Relaxed structures: SrWO4

In SrWO4, a fraction x of the W atoms was replaced by Mo. Every composition used one cell of 12 atoms with 2 of these sites, and the atoms and the lattice relaxed.

SrWO4 (I41/amd), relaxed in PBEsol (Quantum ESPRESSO):
{"group": "I4_1/amd", "origin": 2, "cell": {"a": 7.666, "c": 6.815}, "sites": [["O", "16h", 0, 0.0664, 0.7132], ["Sr", "4b", 0, 0.25, 0.375], ["W", "4a", 0, 0.25, 0.875]]}

SrWO4 (I41/amd), relaxed in MS0 (VASP):
{"group": "I4_1/amd", "origin": 2, "cell": {"a": 7.726, "c": 6.905}, "sites": [["O", "16h", 0, 0.0676, 0.7156], ["Sr", "4b", 0, 0.25, 0.375], ["W", "4a", 0, 0.25, 0.875]]}

Sr2MoWO8 (I-4m2), relaxed in PBEsol (Quantum ESPRESSO):
{"group": "I-4m2", "cell": {"a": 7.658, "c": 6.79}, "sites": [["Mo", "2b", 0, 0, 0.5], ["O", "8i", 0, 0.1819, 0.3394], ["O", "8i", 0, 0.3165, 0.9127], ["Sr", "2a", 0, 0, 0], ["Sr", "2c", 0, 0.5, 0.25], ["W", "2d", 0, 0.5, 0.75]]}

Sr2MoWO8 (I-4m2), relaxed in r2SCAN (VASP):
{"group": "I-4m2", "cell": {"a": 7.695, "c": 6.861}, "sites": [["Mo", "2b", 0, 0, 0.5], ["O", "8i", 0, 0.1813, 0.3409], ["O", "8i", 0, 0.3172, 0.9109], ["Sr", "2a", 0, 0, 0], ["Sr", "2c", 0, 0.5, 0.25], ["W", "2d", 0, 0.5, 0.75]]}

Sr2MoWO8 (I-4m2), relaxed in MS0 (VASP):
{"group": "I-4m2", "cell": {"a": 7.717, "c": 6.885}, "sites": [["Mo", "2b", 0, 0, 0.5], ["O", "8i", 0, 0.1809, 0.3415], ["O", "8i", 0, 0.3176, 0.9101], ["Sr", "2a", 0, 0, 0], ["Sr", "2c", 0, 0.5, 0.25], ["W", "2d", 0, 0.5, 0.75]]}

SrMoO4 (I41/amd), relaxed in HSE06 (VASP):
{"group": "I4_1/amd", "origin": 2, "cell": {"a": 7.698, "c": 6.847}, "sites": [["Mo", "4a", 0, 0.25, 0.875], ["O", "16h", 0, 0.0702, 0.7168], ["Sr", "4b", 0, 0.25, 0.375]]}

SrMoO4 (I41/amd), relaxed in PBEsol (Quantum ESPRESSO):
{"group": "I4_1/amd", "origin": 2, "cell": {"a": 7.649, "c": 6.764}, "sites": [["Mo", "4a", 0, 0.25, 0.875], ["O", "16h", 0, 0.0682, 0.7134], ["Sr", "4b", 0, 0.25, 0.375]]}

SrMoO4 (I41/amd), relaxed in MS0 (VASP):
{"group": "I4_1/amd", "origin": 2, "cell": {"a": 7.707, "c": 6.864}, "sites": [["Mo", "4a", 0, 0.25, 0.875], ["O", "16h", 0, 0.0692, 0.7158], ["Sr", "4b", 0, 0.25, 0.375]]}
